Crystal record: BaMg2S3 (Cmcm)

BaMg2S3 was built from BaFe2S3 (Cmcm) by replacing Fe by Mg.

VASP relaxed the cell in PBEsol, with PBE PAW potentials (Mg, S, Ba_sv), a 500 eV cutoff, Gaussian smearing of 0.1 eV. A copy was also relaxed with the machine-learned potential PET-OMat-S.

Computing times, on virtual CPUs of a shared server
Method | k-points | One run
PBEsol (VASP) | 5×5×6 | 6.4 min on 1 CPU
PET-OMat-S | n/a | under 1 s on 1 CPU
One run is the wall time to compute the 12-atom cell from scratch, at fixed geometry with those k-points, plus any analysis of its bands, orbitals and charges, which differs between methods.

A machine-learned potential finds that this structure, once disturbed, distorts and gains at least 37 meV per atom. The formation energy's elemental references include the S8 molecule.

The crystal is orthorhombic (Cmcm). Its primitive cell in extended XYZ format, in Å:
12
Lattice="4.5146 0 5.9137 4.5146 0 -5.9137 0 5.6769 0" pbc="T T T"
S 6.358 4.258 1.549
S 2.671 1.419 -1.549
S 6.358 1.419 -1.549
S 2.671 4.258 1.549
S 4.515 4.258 4.619
S 4.515 1.419 -4.619
Mg 1.563 0 0
Mg 7.466 0 0
Mg 7.466 2.838 0
Mg 1.563 2.838 0
Ba 4.515 1.419 2.489
Ba 4.515 4.258 -2.489

Ba has 8 S at 3.26 to 3.55 Å.

At 0 K, PET-OMat-S finds a vibration that is very soft or unstable.

Property | Method and value
Band gap (eV) | PBEsol gives 2.70
Formation energy (eV/atom) | PBEsol gives −1.476, PET-OMat-S gives −1.476
Volume per atom (Å³) | PBEsol gives 25.26, PET-OMat-S gives 26.90
Harmonic-mean electron mass (m_e) | PBEsol gives 0.366

In PBEsol the gap is nearly direct; the valence edge is mainly S p.